LiTl2NiF6 (Fm-3m)

The starting structure is that of NaTl2RhF6 (Fm-3m), with Rh replaced by Ni, and Na replaced by Li.

VASP relaxed the atoms and the lattice in PBE+U, with PBE PAW potentials (Li_sv, F, Ni_pv, Tl_d), a 520 eV cutoff, Gaussian smearing of 0.05 eV, U = 6.2 eV on Ni d and 5×5×5 k-points along the computed cell's own vectors. r2SCAN was run once at that geometry, with no U, from the same starting spins. The spins are collinear and spin–orbit coupling is left out, so no moment has an orbital part. An atom's moment is the part within a sphere round it, so the atoms' moments needn't add up to the cell's. In a test, such moments on V to Ni lay typically 0.2 to 0.4 μB from measured ordered moments. In a test, a search of spin orders like the one below ended with antiparallel spins for three in four known antiferromagnets, and with parallel ones for seven in eight ferromagnets.

Computing times, on virtual CPUs of a shared server
Method | k-points | Work | Runs | Total CPU time
PBE+U (VASP) | 5×5×5 | 1 cell of 20 atoms, relaxed | 18 | 16 h
r2SCAN (VASP) | 5×5×5 | 1 cell of 20 atoms, fixed geometry | 1 | 2.8 h
A total includes any relaxation, mostly from another method's geometry, and further runs for band edges, spin states, other properties or references, whose cells and meshes can differ.

A machine-learned potential finds that the relaxed structure, once disturbed, distorts and gains about 51 meV per atom or more. In a metal, r2SCAN tends to overstate moments. The PBE+U formation energy is against the pure elements, each relaxed by the same method but with no U on Ni. It includes the fitted corrections of Wang et al. (2021) that the Materials Project uses: −0.462 eV for each F and −2.541 eV for each Ni. In a test on known compounds, such values lay typically 0.05 eV per atom from measured enthalpies, and over 0.18 in one case of ten. It doesn't show whether the crystal is stable against other compounds.

The crystal is cubic (Fm-3m). Its 20-atom cell in POSCAR format:
LiTl2NiF6
1.0
-4.0528 0 -4.0528
4.0528 -4.0528 0
-8.1057 -4.0528 4.0528
Li F Ni Tl
2 12 2 4
Direct
0.75 0.25 0.75
0.25 0.75 0.25
0.3726 0.1242 0.8758
0.6242 0.8726 0.6242
0.8758 0.6274 0.8758
0.8758 0.1242 0.8758
0.1274 0.3758 0.6242
0.6242 0.3758 0.6242
0.8726 0.6242 0.3758
0.1242 0.3726 0.1242
0.3758 0.1274 0.3758
0.3758 0.6242 0.3758
0.6274 0.8758 0.1242
0.1242 0.8758 0.1242
0 0 0
0.5 0.5 0.5
0.375 0.625 0.875
0.125 0.875 0.625
0.875 0.125 0.375
0.625 0.375 0.125

Spin moments in μB, in the same order of atoms:
PBE+U: 0.00 0.00 0.04 −0.04 0.04 0.04 −0.04 −0.04 −0.04 0.04 −0.04 −0.04 0.04 0.04 1.84 −1.84 0.05 −0.05 −0.05 0.05
r2SCAN: 0.00 0.00 0.09 −0.09 0.09 0.09 −0.09 −0.09 −0.09 0.09 −0.09 −0.09 0.09 0.09 1.88 −1.88 0.11 −0.11 −0.11 0.11

Property | Method and value
Net spin moment of the 20-atom cell | PBE+U gives 0.00 μB, r2SCAN gives 0.00 μB
Formation energy | PBE+U gives −2.300 eV/atom
Volume | PBE+U gives 13.31 Å³ per atom

In PBE+U the state given has antiparallel spins that cancel, and no gap or one of under 0.1 eV. Its spins started with sizes of 3 μB on Ni. The cell was doubled to hold this order. The crystal was first relaxed from a start with parallel spins, and two other patterns of signs were then tried at that geometry. The lower lay 1 meV per atom of Ni below the first state, so it was relaxed in its turn and is the one given. The first had parallel spins, with a net moment of 4.57 μB for this cell. So small a difference leaves the true order open. The relaxation kept the symmetry of the atoms and their starting spins. Any distortions of under 0.02 Å were then averaged out.